Hexagonal V2Al3C4 from first principles

The starting structure is that of Hf2Al3C4 (P63/mmc), with Hf replaced by V.

VASP relaxed the atoms and the lattice in PBE, with PBE PAW potentials (C, Al, V_pv), a 520 eV cutoff, Gaussian smearing of 0.1 eV and 10×10×1 k-points along the computed cell's own vectors. The spins are collinear and spin–orbit coupling is left out, so no moment has an orbital part. An atom's moment is the part within a sphere round it, so the atoms' moments needn't add up to the cell's.

Computing times, on virtual CPUs of a shared Intel Xeon server
Method | k-points | Work | Runs | Total CPU time
PBE (VASP) | 10×10×1 | 1 cell of 18 atoms, relaxed | 4 | 23 min
A total includes any relaxation, mostly from another method's geometry, and further runs for band edges, spin states, other properties or references, whose cells and meshes can differ.

The PBE formation energy is against the pure elements, each relaxed by the same method, and has no fitted corrections. In a test on known compounds, such values lay typically 0.05 eV per atom from measured enthalpies, and over 0.18 in one case of ten. It doesn't show whether the crystal is stable against other compounds.

The crystal is hexagonal, P63/mmc (No. 194), with a = 3.228 Å, c = 20.664 Å. These and the sites are of the conventional cell, and the computed one has 18 atoms.

Element | Site | Position | Spin moment in PBE (μB)
C | 4f | 1/3, 2/3, 0.1173 | 0.00
C | 2b | 0, 0, 1/4 | 0.00
C | 2a | 0, 0, 0 | 0.00
Al | 4e | 0, 0, 0.1506 | 0.00
Al | 2c | 1/3, 2/3, 1/4 | 0.00
V | 4f | 2/3, 1/3, 0.0493 | 0.00

Net spin moment of the 18-atom cell: PBE gives 0.00 μB
Formation energy: PBE gives −0.112 eV/atom
Volume: PBE gives 10.36 Å³ per atom

In PBE the state given has no atom with a moment of 0.1 μB or more, and no gap or one of under 0.1 eV. Its spins started with sizes of 2.5 μB on V. The crystal was first relaxed from a start with parallel spins, and two other patterns of signs were then tried at that geometry. Both ended with much the same moments as the first. An order that wasn't tried may lie lower. The relaxation kept the symmetry of the atoms and their starting spins. Any distortions of under 0.02 Å were then averaged out.